Relaxed structures: CuIn2Al3O8

Biaxial strain was applied to CuIn2Al3O8 in the (001) plane. Positive strain is tensile. Indices refer to the conventional cell of the ordered crystal (Cm). The atoms and the rest of the lattice relaxed, so that the only stress is the imposed one.

CuIn2Al3O8 (Cm), spin-polarized, relaxed in PBE (VASP):
{"group": "Cm", "cell": {"a": 17.103, "b": 3.27, "c": 5.744, "beta": 95.63}, "sites": [["Al", "2a", 0.1803, 0, 0.3926], ["Al", "2a", 0.182, 0.5, 0.8949], ["Al", "2a", 0.3217, 0.5, 0.6105], ["Cu", "2a", 0.3336, 0, 0.0855], ["In", "2a", 0.0015, 0.5, 0.5045], ["In", "2a", 0.0077, 0, 0.0075], ["O", "2a", 0.0705, 0, 0.3699], ["O", "2a", 0.0714, 0.5, 0.8469], ["O", "2a", 0.1815, 0, 0.0682], ["O", "2a", 0.186, 0.5, 0.5498], ["O", "2a", 0.2891, 0.5, 0.8969], ["O", "2a", 0.2967, 0, 0.47], ["O", "2a", 0.4307, 0.5, 0.6502], ["O", "2a", 0.4474, 0, 0.1525]]}

CuIn2Al3O8 (Cm), -0.8% biaxial strain in the (001) plane, spin-polarized, relaxed in PBE (VASP):
{"group": "Cm", "cell": {"a": 16.966, "b": 3.244, "c": 5.792, "beta": 95.47}, "sites": [["Al", "2a", 0.1805, 0, 0.3925], ["Al", "2a", 0.182, 0.5, 0.8959], ["Al", "2a", 0.3214, 0.5, 0.6095], ["Cu", "2a", 0.333, 0, 0.0874], ["In", "2a", 0.0013, 0.5, 0.5045], ["In", "2a", 0.0074, 0, 0.0076], ["O", "2a", 0.0704, 0, 0.3684], ["O", "2a", 0.0713, 0.5, 0.8454], ["O", "2a", 0.1816, 0, 0.0702], ["O", "2a", 0.1863, 0.5, 0.5508], ["O", "2a", 0.2893, 0.5, 0.8941], ["O", "2a", 0.2973, 0, 0.4674], ["O", "2a", 0.4308, 0.5, 0.6516], ["O", "2a", 0.4473, 0, 0.1547]]}

CuIn2Al3O8 (Cm), +0.8% biaxial strain in the (001) plane, spin-polarized, relaxed in PBE (VASP):
{"group": "Cm", "cell": {"a": 17.24, "b": 3.296, "c": 5.697, "beta": 95.82}, "sites": [["Al", "2a", 0.18, 0, 0.3927], ["Al", "2a", 0.182, 0.5, 0.8941], ["Al", "2a", 0.3221, 0.5, 0.6116], ["Cu", "2a", 0.3341, 0, 0.0847], ["In", "2a", 0.0015, 0.5, 0.5044], ["In", "2a", 0.008, 0, 0.0071], ["O", "2a", 0.0706, 0, 0.3713], ["O", "2a", 0.0715, 0.5, 0.8483], ["O", "2a", 0.1813, 0, 0.0661], ["O", "2a", 0.1857, 0.5, 0.5486], ["O", "2a", 0.2889, 0.5, 0.8999], ["O", "2a", 0.2962, 0, 0.4727], ["O", "2a", 0.4305, 0.5, 0.6485], ["O", "2a", 0.4476, 0, 0.15]]}

CuIn2Al3O8 (Cm), +1.6% biaxial strain in the (001) plane, spin-polarized, relaxed in PBE (VASP):
{"group": "Cm", "cell": {"a": 17.377, "b": 3.322, "c": 5.652, "beta": 96.03}, "sites": [["Al", "2a", 0.1798, 0, 0.3927], ["Al", "2a", 0.182, 0.5, 0.8934], ["Al", "2a", 0.3224, 0.5, 0.6128], ["Cu", "2a", 0.3345, 0, 0.0842], ["In", "2a", 0.0016, 0.5, 0.5041], ["In", "2a", 0.0083, 0, 0.0067], ["O", "2a", 0.0707, 0, 0.3726], ["O", "2a", 0.0716, 0.5, 0.8497], ["O", "2a", 0.1812, 0, 0.0641], ["O", "2a", 0.1854, 0.5, 0.5473], ["O", "2a", 0.2888, 0.5, 0.9028], ["O", "2a", 0.2956, 0, 0.4753], ["O", "2a", 0.4303, 0.5, 0.6469], ["O", "2a", 0.4477, 0, 0.1474]]}

CuIn2Al3O8 (Cm), +1.6% biaxial strain in the (001) plane, other dimensions held, spin-polarized, relaxed in PBE (VASP):
{"group": "Cm", "cell": {"a": 17.377, "b": 3.322, "c": 5.744, "beta": 95.72}, "sites": [["Al", "2a", 0.1799, 0, 0.3938], ["Al", "2a", 0.1817, 0.5, 0.8951], ["Al", "2a", 0.3219, 0.5, 0.6118], ["Cu", "2a", 0.3357, 0, 0.0739], ["In", "2a", 0.0016, 0.5, 0.5053], ["In", "2a", 0.0084, 0, 0.0085], ["O", "2a", 0.0704, 0, 0.3719], ["O", "2a", 0.0714, 0.5, 0.8493], ["O", "2a", 0.1813, 0, 0.0672], ["O", "2a", 0.1852, 0.5, 0.5489], ["O", "2a", 0.2884, 0.5, 0.8991], ["O", "2a", 0.2957, 0, 0.4757], ["O", "2a", 0.4304, 0.5, 0.6485], ["O", "2a", 0.4481, 0, 0.151]]}
